Relaxed structures: B5P2AsSb2

In B5P2AsSb2, every As atom was replaced by N or Bi. Each began in the structure of B5P2AsSb2, and the atoms and the lattice relaxed within its symmetry.

B5P2AsSb2 (R3m), relaxed in r2SCAN (VASP):
{"group": "R3m", "cell": {"a": 3.456, "c": 42.439}, "sites": [["As", "3a", 0, 0, 0.9502], ["B", "3a", 0, 0, 0.1934], ["B", "3a", 0, 0, 0.4061], ["B", "3a", 0, 0, 0.601], ["B", "3a", 0, 0, 0.7999], ["B", "3a", 0, 0, 0.9985], ["P", "3a", 0, 0, 0.148], ["P", "3a", 0, 0, 0.7537], ["Sb", "3a", 0, 0, 0.352], ["Sb", "3a", 0, 0, 0.5472]]}

B5P2AsSb2 (R3m), relaxed in PBEsol (VASP):
{"group": "R3m", "cell": {"a": 3.443, "c": 42.318}, "sites": [["As", "3a", 0, 0, 0.9502], ["B", "3a", 0, 0, 0.1933], ["B", "3a", 0, 0, 0.4062], ["B", "3a", 0, 0, 0.6009], ["B", "3a", 0, 0, 0.7999], ["B", "3a", 0, 0, 0.9985], ["P", "3a", 0, 0, 0.1479], ["P", "3a", 0, 0, 0.7536], ["Sb", "3a", 0, 0, 0.3522], ["Sb", "3a", 0, 0, 0.5473]]}

B5P2NSb2 (R3m), unstable to distortion according to a learned potential, relaxed in PBEsol (VASP):
{"group": "R3m", "cell": {"a": 3.327, "c": 40.793}, "sites": [["B", "3a", 0, 0, 0.1958], ["B", "3a", 0, 0, 0.4039], ["B", "3a", 0, 0, 0.6072], ["B", "3a", 0, 0, 0.8002], ["B", "3a", 0, 0, 0.9897], ["N", "3a", 0, 0, 0.9523], ["P", "3a", 0, 0, 0.1489], ["P", "3a", 0, 0, 0.7521], ["Sb", "3a", 0, 0, 0.3479], ["Sb", "3a", 0, 0, 0.552]]}

B5P2BiSb2 (R3m), relaxed in PBEsol (VASP):
{"group": "R3m", "cell": {"a": 3.542, "c": 43.504}, "sites": [["B", "3a", 0, 0, 0.0037], ["B", "3a", 0, 0, 0.1915], ["B", "3a", 0, 0, 0.4083], ["B", "3a", 0, 0, 0.5952], ["B", "3a", 0, 0, 0.7999], ["Bi", "3a", 0, 0, 0.9498], ["P", "3a", 0, 0, 0.1471], ["P", "3a", 0, 0, 0.7549], ["Sb", "3a", 0, 0, 0.3556], ["Sb", "3a", 0, 0, 0.544]]}
